Relaxed structures: Ti6TlInN2

In Ti6TlInN2, every Tl atom was replaced by Al, Sc or Ga. Each began in the structure of Ti6TlInN2, and the atoms and the lattice relaxed within its symmetry.

Ti6TlInN2 (P4/mmm), relaxed in r2SCAN (VASP):
{"group": "P4/mmm", "cell": {"a": 4.233, "c": 8.231}, "sites": [["In", "1b", 0, 0, 0.5], ["N", "2h", 0.5, 0.5, 0.2488], ["Ti", "1c", 0.5, 0.5, 0], ["Ti", "1d", 0.5, 0.5, 0.5], ["Ti", "4i", 0, 0.5, 0.2535], ["Tl", "1a", 0, 0, 0]]}

Ti6TlInN2 (P4/mmm), relaxed in PBEsol (VASP):
{"group": "P4/mmm", "cell": {"a": 4.158, "c": 8.297}, "sites": [["In", "1b", 0, 0, 0.5], ["N", "2h", 0.5, 0.5, 0.2492], ["Ti", "1c", 0.5, 0.5, 0], ["Ti", "1d", 0.5, 0.5, 0.5], ["Ti", "4i", 0, 0.5, 0.2521], ["Tl", "1a", 0, 0, 0]]}

Ti6TlInN2 (P4/mmm), relaxed in vdW-DF2 (VASP):
{"group": "P4/mmm", "cell": {"a": 4.325, "c": 8.428}, "sites": [["In", "1b", 0, 0, 0.5], ["N", "2h", 0.5, 0.5, 0.2488], ["Ti", "1c", 0.5, 0.5, 0], ["Ti", "1d", 0.5, 0.5, 0.5], ["Ti", "4i", 0, 0.5, 0.2551], ["Tl", "1a", 0, 0, 0]]}

Ti6AlInN2 (P4/mmm), relaxed in r2SCAN (VASP):
{"group": "P4/mmm", "cell": {"a": 4.182, "c": 8.181}, "sites": [["Al", "1a", 0, 0, 0], ["In", "1b", 0, 0, 0.5], ["N", "2h", 0.5, 0.5, 0.2532], ["Ti", "1c", 0.5, 0.5, 0], ["Ti", "1d", 0.5, 0.5, 0.5], ["Ti", "4i", 0, 0.5, 0.233]]}

Ti6AlInN2 (P4/mmm), relaxed in PBEsol (VASP):
{"group": "P4/mmm", "cell": {"a": 4.138, "c": 8.155}, "sites": [["Al", "1a", 0, 0, 0], ["In", "1b", 0, 0, 0.5], ["N", "2h", 0.5, 0.5, 0.2521], ["Ti", "1c", 0.5, 0.5, 0], ["Ti", "1d", 0.5, 0.5, 0.5], ["Ti", "4i", 0, 0.5, 0.236]]}

Ti6ScInN2 (P4/mmm), relaxed in PBEsol (VASP):
{"group": "P4/mmm", "cell": {"a": 4.181, "c": 8.352}, "sites": [["In", "1b", 0, 0, 0.5], ["N", "2h", 0.5, 0.5, 0.2519], ["Sc", "1a", 0, 0, 0], ["Ti", "1c", 0.5, 0.5, 0], ["Ti", "1d", 0.5, 0.5, 0.5], ["Ti", "4i", 0, 0.5, 0.2519]]}

Ti6InGaN2 (P4/mmm), relaxed in PBEsol (VASP):
{"group": "P4/mmm", "cell": {"a": 4.13, "c": 8.12}, "sites": [["Ga", "1a", 0, 0, 0], ["In", "1b", 0, 0, 0.5], ["N", "2h", 0.5, 0.5, 0.2517], ["Ti", "1c", 0.5, 0.5, 0], ["Ti", "1d", 0.5, 0.5, 0.5], ["Ti", "4i", 0, 0.5, 0.2331]]}

Ti6InGaN2 (P4/mmm), relaxed in vdW-DF2 (VASP):
{"group": "P4/mmm", "cell": {"a": 4.269, "c": 8.298}, "sites": [["Ga", "1a", 0, 0, 0], ["In", "1b", 0, 0, 0.5], ["N", "2h", 0.5, 0.5, 0.2521], ["Ti", "1c", 0.5, 0.5, 0], ["Ti", "1d", 0.5, 0.5, 0.5], ["Ti", "4i", 0, 0.5, 0.2305]]}

Ti6AlInN2 (P4/mmm), held on the lattice of Ti6TlInN2, relaxed in r2SCAN (VASP):
{"group": "P4/mmm", "cell": {"a": 4.233, "c": 8.231}, "sites": [["Al", "1a", 0, 0, 0], ["In", "1b", 0, 0, 0.5], ["N", "2h", 0.5, 0.5, 0.2529], ["Ti", "1c", 0.5, 0.5, 0], ["Ti", "1d", 0.5, 0.5, 0.5], ["Ti", "4i", 0, 0.5, 0.2329]]}

Ti6AlInN2 (P4/mmm), held on the lattice of Ti6TlInN2, relaxed in PBEsol (VASP):
{"group": "P4/mmm", "cell": {"a": 4.158, "c": 8.297}, "sites": [["Al", "1a", 0, 0, 0], ["In", "1b", 0, 0, 0.5], ["N", "2h", 0.5, 0.5, 0.2521], ["Ti", "1c", 0.5, 0.5, 0], ["Ti", "1d", 0.5, 0.5, 0.5], ["Ti", "4i", 0, 0.5, 0.2365]]}
